Relaxed structures: Pt3PdGeSi3

Biaxial strain was applied to Pt3PdGeSi3 in the (010) plane. Positive strain is tensile. Indices refer to the conventional cell of the ordered crystal (Pm). The atoms and the rest of the lattice relaxed, so that the only stress is the imposed one.

Pt3PdGeSi3 (Pm), relaxed in r2SCAN (VASP):
{"group": "Pm", "cell": {"a": 5.66, "b": 3.599, "c": 6.041, "beta": 90.11}, "sites": [["Ge", "1b", 0.3167, 0.5, 0.0844], ["Pd", "1b", 0.0013, 0.5, 0.7962], ["Pt", "1a", 0.5035, 0, 0.3167], ["Pt", "1a", 0.9885, 0, 0.1929], ["Pt", "1b", 0.5082, 0.5, 0.6956], ["Si", "1a", 0.1851, 0, 0.5779], ["Si", "1a", 0.6781, 0, 0.9183], ["Si", "1b", 0.8186, 0.5, 0.4179]]}

Pt3PdGeSi3 (Pm), relaxed in PBEsol (GPAW):
{"group": "Pm", "cell": {"a": 5.628, "b": 3.591, "c": 6.014, "beta": 90.09}, "sites": [["Ge", "1b", 0.3179, 0.5, 0.0846], ["Pd", "1b", 0.9968, 0.5, 0.8001], ["Pt", "1a", 0.5062, 0, 0.3172], ["Pt", "1a", 0.9925, 0, 0.1916], ["Pt", "1b", 0.5035, 0.5, 0.6925], ["Si", "1a", 0.1838, 0, 0.5807], ["Si", "1a", 0.6792, 0, 0.9159], ["Si", "1b", 0.82, 0.5, 0.4173]]}

Pt3PdGeSi3 (Pm), relaxed in AM05 (VASP):
{"group": "Pm", "cell": {"a": 5.604, "b": 3.579, "c": 5.995, "beta": 90.1}, "sites": [["Ge", "1b", 0.3192, 0.5, 0.0845], ["Pd", "1b", 0.9958, 0.5, 0.8006], ["Pt", "1a", 0.5072, 0, 0.3177], ["Pt", "1a", 0.993, 0, 0.1913], ["Pt", "1b", 0.5027, 0.5, 0.692], ["Si", "1a", 0.1829, 0, 0.5801], ["Si", "1a", 0.6781, 0, 0.9162], ["Si", "1b", 0.821, 0.5, 0.4176]]}

Pt3PdGeSi3 (Pm), relaxed in SCAN (VASP):
{"group": "Pm", "cell": {"a": 5.611, "b": 3.592, "c": 5.951, "beta": 90.2}, "sites": [["Ge", "1b", 0.3161, 0.5, 0.0874], ["Pd", "1b", 0.0004, 0.5, 0.7944], ["Pt", "1a", 0.5055, 0, 0.3175], ["Pt", "1a", 0.9896, 0, 0.1934], ["Pt", "1b", 0.5069, 0.5, 0.6957], ["Si", "1a", 0.1878, 0, 0.5801], ["Si", "1a", 0.6779, 0, 0.917], ["Si", "1b", 0.8158, 0.5, 0.4145]]}

Pt3PdGeSi3 (Pm), relaxed in rev-vdW-DF2 (CP2K):
{"group": "Pm", "cell": {"a": 5.708, "b": 3.633, "c": 6.06, "beta": 90.1}, "sites": [["Ge", "1b", 0.3156, 0.5, 0.087], ["Pd", "1b", 0.9993, 0.5, 0.7962], ["Pt", "1a", 0.5052, 0, 0.3185], ["Pt", "1a", 0.9878, 0, 0.1931], ["Pt", "1b", 0.5075, 0.5, 0.6942], ["Si", "1a", 0.1875, 0, 0.581], ["Si", "1a", 0.6801, 0, 0.9149], ["Si", "1b", 0.817, 0.5, 0.4151]]}

Pt3PdGeSi3 (Pm), -0.5% biaxial strain in the (010) plane, relaxed in r2SCAN (VASP):
{"group": "Pm", "cell": {"a": 5.632, "b": 3.619, "c": 6.011, "beta": 90.1}, "sites": [["Ge", "1b", 0.3174, 0.5, 0.0855], ["Pd", "1b", 0.0007, 0.5, 0.7968], ["Pt", "1a", 0.5037, 0, 0.3168], ["Pt", "1a", 0.9894, 0, 0.1927], ["Pt", "1b", 0.5073, 0.5, 0.6951], ["Si", "1a", 0.1846, 0, 0.5794], ["Si", "1a", 0.6778, 0, 0.917], ["Si", "1b", 0.8191, 0.5, 0.4167]]}

Pt3PdGeSi3 (Pm), -0.5% biaxial strain in the (010) plane, relaxed in PBEsol (GPAW):
{"group": "Pm", "cell": {"a": 5.6, "b": 3.613, "c": 5.984, "beta": 90.08}, "sites": [["Ge", "1b", 0.3186, 0.5, 0.0859], ["Pd", "1b", 0.9965, 0.5, 0.8006], ["Pt", "1a", 0.5063, 0, 0.3174], ["Pt", "1a", 0.9933, 0, 0.1913], ["Pt", "1b", 0.503, 0.5, 0.6921], ["Si", "1a", 0.1832, 0, 0.5823], ["Si", "1a", 0.6788, 0, 0.9145], ["Si", "1b", 0.8205, 0.5, 0.4159]]}

Pt3PdGeSi3 (Pm), -0.5% biaxial strain in the (010) plane, relaxed in AM05 (VASP):
{"group": "Pm", "cell": {"a": 5.576, "b": 3.601, "c": 5.965, "beta": 90.1}, "sites": [["Ge", "1b", 0.3199, 0.5, 0.0858], ["Pd", "1b", 0.9954, 0.5, 0.8011], ["Pt", "1a", 0.5073, 0, 0.3179], ["Pt", "1a", 0.9938, 0, 0.191], ["Pt", "1b", 0.5021, 0.5, 0.6915], ["Si", "1a", 0.1823, 0, 0.5818], ["Si", "1a", 0.6778, 0, 0.9147], ["Si", "1b", 0.8214, 0.5, 0.4162]]}

Pt3PdGeSi3 (Pm), -0.5% biaxial strain in the (010) plane, relaxed in rev-vdW-DF2 (CP2K):
{"group": "Pm", "cell": {"a": 5.679, "b": 3.654, "c": 6.03, "beta": 90.11}, "sites": [["Ge", "1b", 0.3164, 0.5, 0.0881], ["Pd", "1b", 0.9988, 0.5, 0.7969], ["Pt", "1a", 0.5053, 0, 0.3186], ["Pt", "1a", 0.9888, 0, 0.1928], ["Pt", "1b", 0.5066, 0.5, 0.6936], ["Si", "1a", 0.1868, 0, 0.5825], ["Si", "1a", 0.6798, 0, 0.9136], ["Si", "1b", 0.8175, 0.5, 0.4139]]}

Pt3PdGeSi3 (Pm), +0.5% biaxial strain in the (010) plane, relaxed in r2SCAN (VASP):
{"group": "Pm", "cell": {"a": 5.688, "b": 3.579, "c": 6.071, "beta": 90.1}, "sites": [["Ge", "1b", 0.3161, 0.5, 0.0834], ["Pd", "1b", 0.002, 0.5, 0.7957], ["Pt", "1a", 0.5032, 0, 0.3166], ["Pt", "1a", 0.9874, 0, 0.1931], ["Pt", "1b", 0.509, 0.5, 0.6961], ["Si", "1a", 0.1857, 0, 0.5765], ["Si", "1a", 0.6784, 0, 0.9196], ["Si", "1b", 0.8182, 0.5, 0.419]]}

Pt3PdGeSi3 (Pm), +0.5% biaxial strain in the (010) plane, relaxed in PBEsol (GPAW):
{"group": "Pm", "cell": {"a": 5.657, "b": 3.568, "c": 6.044, "beta": 90.08}, "sites": [["Ge", "1b", 0.3173, 0.5, 0.0834], ["Pd", "1b", 0.9972, 0.5, 0.7997], ["Pt", "1a", 0.5061, 0, 0.317], ["Pt", "1a", 0.9917, 0, 0.1918], ["Pt", "1b", 0.5041, 0.5, 0.693], ["Si", "1a", 0.1844, 0, 0.5791], ["Si", "1a", 0.6796, 0, 0.9173], ["Si", "1b", 0.8196, 0.5, 0.4186]]}

Pt3PdGeSi3 (Pm), +0.5% biaxial strain in the (010) plane, relaxed in AM05 (VASP):
{"group": "Pm", "cell": {"a": 5.632, "b": 3.557, "c": 6.025, "beta": 90.1}, "sites": [["Ge", "1b", 0.3186, 0.5, 0.0832], ["Pd", "1b", 0.9961, 0.5, 0.8002], ["Pt", "1a", 0.5071, 0, 0.3176], ["Pt", "1a", 0.9923, 0, 0.1916], ["Pt", "1b", 0.5033, 0.5, 0.6924], ["Si", "1a", 0.1835, 0, 0.5785], ["Si", "1a", 0.6785, 0, 0.9177], ["Si", "1b", 0.8206, 0.5, 0.4189]]}

Pt3PdGeSi3 (Pm), +0.5% biaxial strain in the (010) plane, relaxed in rev-vdW-DF2 (CP2K):
{"group": "Pm", "cell": {"a": 5.736, "b": 3.613, "c": 6.091, "beta": 90.11}, "sites": [["Ge", "1b", 0.3148, 0.5, 0.0859], ["Pd", "1b", 0.9998, 0.5, 0.7956], ["Pt", "1a", 0.5051, 0, 0.3185], ["Pt", "1a", 0.9868, 0, 0.1933], ["Pt", "1b", 0.5084, 0.5, 0.6947], ["Si", "1a", 0.1883, 0, 0.5796], ["Si", "1a", 0.6805, 0, 0.9162], ["Si", "1b", 0.8164, 0.5, 0.4162]]}

Pt3PdGeSi3 (Pm), +1% biaxial strain in the (010) plane, relaxed in r2SCAN (VASP):
{"group": "Pm", "cell": {"a": 5.717, "b": 3.56, "c": 6.101, "beta": 90.1}, "sites": [["Ge", "1b", 0.3154, 0.5, 0.0825], ["Pd", "1b", 0.0027, 0.5, 0.795], ["Pt", "1a", 0.5029, 0, 0.3166], ["Pt", "1a", 0.9864, 0, 0.1934], ["Pt", "1b", 0.5099, 0.5, 0.6967], ["Si", "1a", 0.1863, 0, 0.5751], ["Si", "1a", 0.6786, 0, 0.9208], ["Si", "1b", 0.8177, 0.5, 0.42]]}

Pt3PdGeSi3 (Pm), +1% biaxial strain in the (010) plane, relaxed in PBEsol (GPAW):
{"group": "Pm", "cell": {"a": 5.685, "b": 3.547, "c": 6.074, "beta": 90.08}, "sites": [["Ge", "1b", 0.3166, 0.5, 0.0822], ["Pd", "1b", 0.9976, 0.5, 0.7992], ["Pt", "1a", 0.5059, 0, 0.3169], ["Pt", "1a", 0.9909, 0, 0.1921], ["Pt", "1b", 0.5048, 0.5, 0.6935], ["Si", "1a", 0.1851, 0, 0.5777], ["Si", "1a", 0.68, 0, 0.9187], ["Si", "1b", 0.8191, 0.5, 0.4198]]}

Pt3PdGeSi3 (Pm), +1% biaxial strain in the (010) plane, relaxed in AM05 (VASP):
{"group": "Pm", "cell": {"a": 5.66, "b": 3.536, "c": 6.055, "beta": 90.1}, "sites": [["Ge", "1b", 0.318, 0.5, 0.0819], ["Pd", "1b", 0.9965, 0.5, 0.7997], ["Pt", "1a", 0.507, 0, 0.3174], ["Pt", "1a", 0.9915, 0, 0.1919], ["Pt", "1b", 0.5039, 0.5, 0.6928], ["Si", "1a", 0.1842, 0, 0.577], ["Si", "1a", 0.6788, 0, 0.919], ["Si", "1b", 0.8202, 0.5, 0.4202]]}

Pt3PdGeSi3 (Pm), +1% biaxial strain in the (010) plane, relaxed in SCAN (VASP):
{"group": "Pm", "cell": {"a": 5.667, "b": 3.553, "c": 6.01, "beta": 90.2}, "sites": [["Ge", "1b", 0.3147, 0.5, 0.0853], ["Pd", "1b", 0.0012, 0.5, 0.7933], ["Pt", "1a", 0.5055, 0, 0.3172], ["Pt", "1a", 0.9879, 0, 0.1939], ["Pt", "1b", 0.5083, 0.5, 0.6968], ["Si", "1a", 0.189, 0, 0.5769], ["Si", "1a", 0.6785, 0, 0.9198], ["Si", "1b", 0.8149, 0.5, 0.4169]]}

Pt3PdGeSi3 (Pm), +1% biaxial strain in the (010) plane, relaxed in rev-vdW-DF2 (CP2K):
{"group": "Pm", "cell": {"a": 5.765, "b": 3.592, "c": 6.121, "beta": 90.11}, "sites": [["Ge", "1b", 0.3139, 0.5, 0.0849], ["Pd", "1b", 0.0002, 0.5, 0.7949], ["Pt", "1a", 0.5051, 0, 0.3184], ["Pt", "1a", 0.9858, 0, 0.1935], ["Pt", "1b", 0.5092, 0.5, 0.6953], ["Si", "1a", 0.189, 0, 0.5781], ["Si", "1a", 0.6808, 0, 0.9176], ["Si", "1b", 0.8158, 0.5, 0.4173]]}

Pt3PdGeSi3 (Pm), +1% biaxial strain in the (010) plane, other dimensions held, relaxed in r2SCAN (VASP):
{"group": "Pm", "cell": {"a": 5.717, "b": 3.599, "c": 6.101, "beta": 90.1}, "sites": [["Ge", "1b", 0.315, 0.5, 0.084], ["Pd", "1b", 0.004, 0.5, 0.7942], ["Pt", "1a", 0.5018, 0, 0.3166], ["Pt", "1a", 0.9854, 0, 0.1938], ["Pt", "1b", 0.5111, 0.5, 0.697], ["Si", "1a", 0.1869, 0, 0.5764], ["Si", "1a", 0.6789, 0, 0.9194], ["Si", "1b", 0.8169, 0.5, 0.4186]]}

Pt3PdGeSi3 (Pm), +1% biaxial strain in the (010) plane, other dimensions held, relaxed in PBEsol (GPAW):
{"group": "Pm", "cell": {"a": 5.685, "b": 3.59, "c": 6.074, "beta": 90.08}, "sites": [["Ge", "1b", 0.3163, 0.5, 0.0839], ["Pd", "1b", 0.9988, 0.5, 0.7985], ["Pt", "1a", 0.5048, 0, 0.3169], ["Pt", "1a", 0.99, 0, 0.1926], ["Pt", "1b", 0.5059, 0.5, 0.6938], ["Si", "1a", 0.1857, 0, 0.5792], ["Si", "1a", 0.6803, 0, 0.9171], ["Si", "1b", 0.8183, 0.5, 0.4181]]}

Pt3PdGeSi3 (Pm), +1% biaxial strain in the (010) plane, other dimensions held, relaxed in AM05 (VASP):
{"group": "Pm", "cell": {"a": 5.66, "b": 3.579, "c": 6.055, "beta": 90.1}, "sites": [["Ge", "1b", 0.3176, 0.5, 0.0837], ["Pd", "1b", 0.9977, 0.5, 0.799], ["Pt", "1a", 0.5059, 0, 0.3174], ["Pt", "1a", 0.9906, 0, 0.1924], ["Pt", "1b", 0.505, 0.5, 0.6932], ["Si", "1a", 0.1848, 0, 0.5785], ["Si", "1a", 0.6791, 0, 0.9174], ["Si", "1b", 0.8193, 0.5, 0.4184]]}

Pt3PdGeSi3 (Pm), +1% biaxial strain in the (010) plane, other dimensions held, relaxed in rev-vdW-DF2 (CP2K):
{"group": "Pm", "cell": {"a": 5.765, "b": 3.633, "c": 6.121, "beta": 90.11}, "sites": [["Ge", "1b", 0.3137, 0.5, 0.0865], ["Pd", "1b", 0.0016, 0.5, 0.7942], ["Pt", "1a", 0.5039, 0, 0.3185], ["Pt", "1a", 0.9849, 0, 0.1939], ["Pt", "1b", 0.5103, 0.5, 0.6956], ["Si", "1a", 0.1895, 0, 0.5795], ["Si", "1a", 0.6811, 0, 0.916], ["Si", "1b", 0.8151, 0.5, 0.4157]]}
